Trigonal Pb2As2STe4 from first principles

Pb2As2STe4 was built from Ge2Bi2STe4 (R3m; itself made from Ge2Bi2Te5 by substitution) by replacing Ge by Pb, then replacing Bi by As.

Structure relaxed by r2SCAN+rVV10 in our DFT code. Relaxed separately: rVV10 (our DFT code).

Computing times, on virtual CPUs of a shared AMD EPYC server
Method | k-points | One run
r2SCAN+rVV10 (our DFT code) | 8×8×8 | 4.6 min on 2 CPUs
rVV10 (our DFT code) | 8×8×8 | 2.6 min on 1 CPU
r2SCAN (our DFT code) | 8×8×8 | 2.4 min on 2 CPUs
TASK (VASP) | 8×8×8 | not given
HSE06 (VASP) | 4×4×4 | not given
One run is the wall time to compute the 9-atom cell from scratch, at fixed geometry with those k-points, plus any analysis of its bands, orbitals and charges, which differs between methods.

Spin-orbit coupling is left out of the properties listed below, though the crystal holds Pb and Te. The formation energy's elemental references include the S8 molecule.

The crystal is trigonal (R3m). Its primitive cell in extended XYZ format, in Å:
9
Lattice="-4.1545 0 0 2.0773 -3.5979 0 2.0773 1.1993 17.8938" pbc="T T T"
S 2.077 -1.199 14.928
Pb 0 -2.399 13.589
Pb 2.077 -1.199 9.134
Te -2.077 -1.199 3.226
Te 0 0 10.931
Te 0 -2.399 6.532
Te 0 -2.399 17.718
As 0 0 4.923
As 0 -2.399 1.33

At 0 K, r2SCAN+rVV10 finds no imaginary vibration at the zone centre.

Band gap (eV): r2SCAN+rVV10 gives 0.18, rVV10 gives 0.20
Formation energy (eV/atom): r2SCAN+rVV10 gives −0.190, rVV10 gives −0.171
Volume per atom (Å³): r2SCAN+rVV10 gives 29.72, rVV10 gives 31.22
Bulk modulus (GPa): rVV10 gives 35
Shear modulus (GPa): rVV10 gives 11
Debye temperature from elasticity (K): rVV10 gives 138
Highest TO phonon at Γ (cm⁻¹): r2SCAN+rVV10 gives 229, rVV10 gives 210

The r2SCAN+rVV10 gap is so narrow that the bands may be crossed or inverted.